Relaxed structures: CaTi4S8

A uniaxial stress strained CaTi4S8 along [11-20]. Positive strain is tensile. Indices refer to the conventional cell of the ordered crystal (R-3m). The atoms and the rest of the lattice relaxed, so that the only stress is the imposed one.

CaTi4S8 (R-3m), relaxed in PBE (VASP):
{"group": "R-3m", "cell": {"a": 6.858, "c": 20.402}, "sites": [["Ca", "3b", 0, 0, 0.5], ["S", "6c", 0, 0, 0.264], ["S", "18h", 0.0038, 0.5019, 0.7377], ["Ti", "3a", 0, 0, 0], ["Ti", "9e", 0, 0.5, 0]]}

CaTi4S8 (R-3m), -2% uniaxial strain along [11-20], relaxed in PBE (VASP):
{"group": "C2/m", "cell": {"a": 11.925, "b": 6.721, "c": 7.941, "beta": 120.54}, "sites": [["Ca", "2d", 0, 0.5, 0.5], ["S", "4i", 0.2361, 0, 0.2132], ["S", "4i", 0.2363, 0.5, 0.2084], ["S", "8j", 0.011, 0.2469, 0.7867], ["Ti", "2a", 0, 0, 0], ["Ti", "2b", 0, 0.5, 0], ["Ti", "4e", 0.25, 0.25, 0]]}

CaTi4S8 (R-3m), -1% uniaxial strain along [11-20], relaxed in PBE (VASP):
{"group": "C2/m", "cell": {"a": 11.902, "b": 6.79, "c": 7.905, "beta": 120.37}, "sites": [["Ca", "2d", 0, 0.5, 0.5], ["S", "4i", 0.2359, 0, 0.2132], ["S", "4i", 0.2361, 0.5, 0.2082], ["S", "8j", 0.0112, 0.247, 0.7868], ["Ti", "2a", 0, 0, 0], ["Ti", "2b", 0, 0.5, 0], ["Ti", "4e", 0.25, 0.25, 0]]}

CaTi4S8 (R-3m), +1% uniaxial strain along [11-20], relaxed in PBE (VASP):
{"group": "C2/m", "cell": {"a": 11.856, "b": 6.927, "c": 7.834, "beta": 120.05}, "sites": [["Ca", "2d", 0, 0.5, 0.5], ["S", "4i", 0.2357, 0, 0.2131], ["S", "4i", 0.2358, 0.5, 0.2077], ["S", "8j", 0.0115, 0.2473, 0.787], ["Ti", "2a", 0, 0, 0], ["Ti", "2b", 0, 0.5, 0], ["Ti", "4e", 0.25, 0.25, 0]]}

CaTi4S8 (R-3m), +2% uniaxial strain along [11-20], relaxed in PBE (VASP):
{"group": "C2/m", "cell": {"a": 11.833, "b": 6.995, "c": 7.801, "beta": 119.91}, "sites": [["Ca", "2d", 0, 0.5, 0.5], ["S", "4i", 0.2356, 0, 0.213], ["S", "4i", 0.2357, 0.5, 0.2074], ["S", "8j", 0.0116, 0.2475, 0.7871], ["Ti", "2a", 0, 0, 0], ["Ti", "2b", 0, 0.5, 0], ["Ti", "4e", 0.25, 0.25, 0]]}

CaTi4S8 (R-3m), +2% uniaxial strain along [11-20], other dimensions held, relaxed in PBE (VASP):
{"group": "C2/m", "cell": {"a": 11.879, "b": 6.995, "c": 7.869, "beta": 120.21}, "sites": [["Ca", "2d", 0, 0.5, 0.5], ["S", "4i", 0.2359, 0, 0.2115], ["S", "4i", 0.236, 0.5, 0.2059], ["S", "8j", 0.0113, 0.248, 0.7881], ["Ti", "2a", 0, 0, 0], ["Ti", "2b", 0, 0.5, 0], ["Ti", "4e", 0.25, 0.25, 0]]}
